Relaxed structures: Al3As2Sb

In Al3As2Sb, every Al atom was replaced by Ga or In. Each began in the structure of Al3As2Sb, and the atoms and the lattice relaxed within its symmetry.

Ga3As2Sb (Pm), relaxed in PBE (doubtful):
{"group": "Pm", "cell": {"a": 7.244, "b": 4.176, "c": 10.218, "beta": 90.06}, "sites": [["As", "1a", 0.0045, 0, 0.2564], ["As", "1a", 0.3291, 0, 0.9177], ["As", "1b", 0.1711, 0.5, 0.5835], ["As", "1b", 0.4939, 0.5, 0.2435], ["Ga", "1a", 0.0151, 0, 0.0134], ["Ga", "1a", 0.3207, 0, 0.6721], ["Ga", "1a", 0.6644, 0, 0.3164], ["Ga", "1b", 0.1688, 0.5, 0.3369], ["Ga", "1b", 0.4849, 0.5, 0.9997], ["Ga", "1b", 0.8492, 0.5, 0.662], ["Sb", "1a", 0.6632, 0, 0.577], ["Sb", "1b", 0.8351, 0.5, 0.9214]]}

Ga3As2Sb (Pm), held on the lattice of Al3As2Sb, relaxed in PBE:
{"group": "Pm", "cell": {"a": 7.219, "b": 4.17, "c": 10.193, "beta": 90.08}, "sites": [["As", "1a", 0.0047, 0, 0.2566], ["As", "1a", 0.3291, 0, 0.9176], ["As", "1b", 0.1713, 0.5, 0.5835], ["As", "1b", 0.4939, 0.5, 0.2434], ["Ga", "1a", 0.0151, 0, 0.0135], ["Ga", "1a", 0.3206, 0, 0.6722], ["Ga", "1a", 0.6643, 0, 0.3163], ["Ga", "1b", 0.1688, 0.5, 0.337], ["Ga", "1b", 0.4848, 0.5, 0.9996], ["Ga", "1b", 0.8491, 0.5, 0.6619], ["Sb", "1a", 0.6632, 0, 0.5769], ["Sb", "1b", 0.8351, 0.5, 0.9214]]}
